SnPb14Si (R3m)

SnPb14Si was derived from SnGe14Si (R3m; itself made from Ge by substitution) by replacing Ge by Pb.

Structure relaxed by r2SCAN in the program VASP. Relaxed separately: PBEsol (VASP) and the machine-learned potential PET-MAD-S 1.6.

Computing times, on virtual CPUs of a shared AMD EPYC server
Method | k-points | One run
r2SCAN (VASP) | 7×7×7 | 11 min on 16 CPUs
PBEsol (VASP) | 7×7×7 | 5.9 min on 16 CPUs
PET-MAD-S 1.6 | n/a | under 1 s on 1 CPU
One run is the wall time to compute the 16-atom cell from scratch, at fixed geometry with those k-points, plus any analysis of its bands, orbitals and charges, which differs between methods.

A machine-learned potential finds that this structure, once disturbed, distorts and gains at least 249 meV per atom. The density of states is a broadened average over interpolated bands, and can be 20% or more from the value at the Fermi level itself.

data_SnPb14Si
_symmetry_space_group_name_H-M 'R3m'
_symmetry_Int_Tables_number 160
_cell_length_a 4.826
_cell_length_b 4.826
_cell_length_c 95.34
_cell_angle_alpha 90
_cell_angle_beta 90
_cell_angle_gamma 120
loop_
_atom_site_label
_atom_site_fract_x
_atom_site_fract_y
_atom_site_fract_z
Si1 0 0 0.0311
Pb1 0 0 0.003
Pb2 0 0 0.6581
Pb3 0 0 0.6267
Pb4 0 0 0.282
Pb5 0 0 0.2506
Pb6 0 0 0.9061
Pb7 0 0 0.532
Pb8 0 0 0.5004
Pb9 0 0 0.1559
Pb10 0 0 0.1245
Pb11 0 0 0.7798
Pb12 0 0 0.7484
Pb13 0 0 0.4039
Pb14 0 0 0.3721
Sn1 0 0 0.8753

Method | Formation energy (eV/atom) | Volume per atom (Å³) | Bulk modulus (GPa) | Density of states within 0.4 eV of E_F (states/eV per atom)
r2SCAN | 0.212 | 40.06 | n/a | 0.27
PBEsol | 0.332 | 39.30 | n/a | 0.30
PET-MAD-S 1.6 | 0.224 | 39.54 | 33 | n/a

It has no band gap in r2SCAN, and the states at the Fermi level are mainly Pb p.

At 0 K, PET-MAD-S 1.6 finds a vibration that is very soft or unstable. In r2SCAN it is unstable against its elements.